Relaxed structures: CaScPt4

One point defect at a time was put into CaScPt4: Ca-on-Sc antisite; Pt-on-Sc antisite; Sc-on-Pt antisite. The perfect cell has 24 atoms. Its lattice was held, and the atoms relaxed.

A neutral Ca-on-Sc antisite in CaScPt4 (F-43m), 24-atom cell, relaxed in PBEsol (VASP):
{"group": "P-43m", "cell": {"a": 7.511}, "sites": [["Ca", "1a", 0, 0, 0], ["Ca", "4e", 0.2489, 0.2489, 0.2489], ["Pt", "4e", 0.3756, 0.3756, 0.6244], ["Pt", "12i", 0.1277, 0.1277, 0.6203], ["Sc", "3c", 0, 0.5, 0.5]]}

A neutral Pt-on-Sc antisite in CaScPt4 (F-43m), 24-atom cell, relaxed in PBEsol (VASP):
{"group": "P-43m", "cell": {"a": 7.511}, "sites": [["Ca", "4e", 0.2359, 0.2359, 0.2359], ["Pt", "1a", 0, 0, 0], ["Pt", "4e", 0.3764, 0.3764, 0.6236], ["Pt", "12i", 0.1277, 0.1277, 0.6222], ["Sc", "3c", 0, 0.5, 0.5]]}

A neutral Sc-on-Pt antisite in CaScPt4 (F-43m), 24-atom cell, relaxed in PBEsol (VASP):
{"group": "R3m", "cell": {"a": 10.622, "c": 13.009}, "sites": [["Ca", "3a", 0, 0, 0.9982], ["Ca", "9b", 0.0128, 0.5064, 0.0015], ["Pt", "9b", 0.0021, 0.5011, 0.6256], ["Pt", "9b", 0.0849, 0.1698, 0.7858], ["Pt", "9b", 0.1696, 0.0848, 0.4667], ["Pt", "18c", 0.0838, 0.417, 0.7923], ["Sc", "3a", 0, 0, 0.2371], ["Sc", "3a", 0, 0, 0.6256], ["Sc", "9b", 0.1737, 0.3474, 0.5823]]}
